Trigonal Hg2Zn4S3Te3 from first principles

Hg2Zn4S3Te3 was modelled from Cd2Zn4S3Te3 (P3m1; itself made from ZnS by substitution) by replacing Cd by Hg.

Method
We optimised the atoms and lattice with plane-wave r2SCAN in our DFT code, keeping the symmetry. We then ran the hybrid PBEsol0 (our DFT code) and LDA+U+SOC (VASP; U = 7.5 eV on Zn d) on the result. For comparison we relaxed it with PBEsol (our DFT code).

Computing times, on virtual CPUs of a shared AMD EPYC server
Method | k-points | One run
r2SCAN (our DFT code) | 7×7×1 | 62 s on 1 CPU
PBEsol (our DFT code) | 7×7×1 | 24 s on 1 CPU
LDA+U+SOC (VASP) | 7×7×1 | not given
LAK (VASP) | 7×7×1 | not given
PBEsol0 (our DFT code) | 4×4×1 | 2 min on 1 CPU
One run is the wall time to compute the 12-atom cell from scratch, at fixed geometry with those k-points, plus any analysis of its bands, orbitals and charges, which differs between methods.

The formation energy's elemental references include the S8 molecule. PBEsol0 is a global hybrid on PBEsol.

Structure
The crystal is trigonal (P3m1). Its primitive cell in extended XYZ format, in Å:
12
Lattice="4.176 0 0 -2.088 3.6165 0 0 0 20.7066" pbc="T T T"
S 2.088 1.205 15.936
S 0 0 13
S 0 0 2.828
Zn 2.088 1.205 7.056
Zn 2.088 1.205 13.614
Zn 0 2.411 3.444
Zn 0 0 10.672
Hg 0 2.411 16.819
Hg 0 0 0.303
Te 0 2.411 19.634
Te 2.088 1.205 9.675
Te 0 2.411 6.082

Properties
Property | Method and value
Band gap (eV) | r2SCAN gives 0.00, PBEsol0 gives 0.61, PBEsol gives 0.00, LDA+U+SOC gives 0.15
Formation energy (eV/atom) | r2SCAN gives −0.499, PBEsol gives −0.382
Volume per atom (Å³) | r2SCAN gives 26.06, PBEsol gives 25.45
Bulk modulus (GPa) | PBEsol gives 55
Shear modulus (GPa) | PBEsol gives 19
Debye temperature from elasticity (K) | PBEsol gives 197

It has no band gap in r2SCAN.

Stability
At 0 K, r2SCAN finds a vibration that is very soft or unstable, though SG4 in the program VASP finds no imaginary vibration at the zone centre.